Trigonal HfMo3C2N2 from first principles

This crystal was built from HfTa3C2N2 (P3m1; itself made from TaN by substitution) by replacing Ta by Mo.

Method
Our DFT code relaxed the cell in r2SCAN, with our DFT code's soft PAW datasets, plane waves to 500 eV, Gaussian smearing of 0.1 eV. That geometry also served for the hybrid HSE06 (our DFT code). A copy was also relaxed with PBEsol (our DFT code).

Computing times, on virtual CPUs of a shared AMD EPYC server
Method | k-points | One run
r2SCAN (our DFT code) | 15×15×4 | 74 s on 1 CPU
PBEsol (our DFT code) | 15×15×4 | 43 s on 1 CPU
r2SCAN-L (VASP) | 15×15×4 | not given
SCAN (VASP) | 15×15×4 | not given
HSE06 (our DFT code) | 12×12×3 | 68 s on 4 CPUs
RPA@r2SCAN (VASP) | n/a | not given
PBEsol+DMFT (w2dynamics) | 18×18×4 | not given
One run is the wall time to compute the 8-atom cell from scratch, at fixed geometry with those k-points, plus any analysis of its bands, orbitals and charges, which differs between methods. The RPA's time for a cell covers about twenty starts of its program, on the primitive cell and several k-meshes, which count as one run. DMFT's k-points and times are for primitive cells, which can have fewer atoms, and one run covers its bands and all the iterations of its loop.

A machine-learned potential finds that this structure, once disturbed, distorts and gains at least 6 meV per atom. The formation energy's elemental references include diamond-cubic C. HSE06 tends to make a metal's bands too wide and its moments too large, so a GGA is often nearer to measurement. The density of states is a broadened average over interpolated bands, and can be 20% or more from the value at the Fermi level itself.

Properties
Property | Method and value
Formation energy (eV/atom) | r2SCAN gives −0.403, PBEsol gives −0.449
Volume per atom (Å³) | r2SCAN gives 10.73, PBEsol gives 10.52
Bulk modulus (GPa) | PBEsol gives 330
Density of states at E_F (states/eV per atom) | r2SCAN gives 0.35, HSE06 gives 0.27, PBEsol gives 0.32
Shear modulus (GPa) | PBEsol gives 214
Debye temperature from elasticity (K) | PBEsol gives 689

It has no band gap in r2SCAN, and the states at the Fermi level are mainly Mo d and Hf d. It has none in HSE06 either. The machine-learned potential MACE-MPA-0 disagrees on the shear modulus, giving 114 GPa. Dynamical mean-field theory (PBEsol+DMFT in w2dynamics; U = 3.7 eV and J = 0.53 eV on Mo d; a static U of 6 eV on N p) describes the paramagnet at 600 K. Such results depend on U and J, and some true Mott insulators stay metals. The paramagnet is a Fermi liquid. It has a mass enhancement of 1.1 and no large unscreened d moment.

Stability
At 0 K, PBEsol finds no imaginary vibration at the zone centre, though the machine-learned potential MACE-MPA-0 finds it unstable, with imaginary vibration in a supercell of 32 atoms (down to 76i cm⁻¹). The RPA's numerical error is about 5 meV per atom in a crystal with a clear gap and 15 in one without, or at times three times that, so it doesn't resolve smaller differences. In RPA@r2SCAN (VASP), at the r2SCAN geometry, this crystal's formation energy from the elements is −0.345 eV/atom.

Structure
The crystal is trigonal (P3m1). Its primitive cell in extended XYZ format, in Å:
8
Lattice="2.94 0 0 -1.47 2.5462 0 0 0 11.466" pbc="T T T"
C 1.47 0.849 4.337
C 1.47 0.849 9.902
N 0 1.697 1.53
N 0 1.697 7.107
Hf 0 0 0.021
Mo 0 0 2.932
Mo 0 0 5.722
Mo 0 0 8.579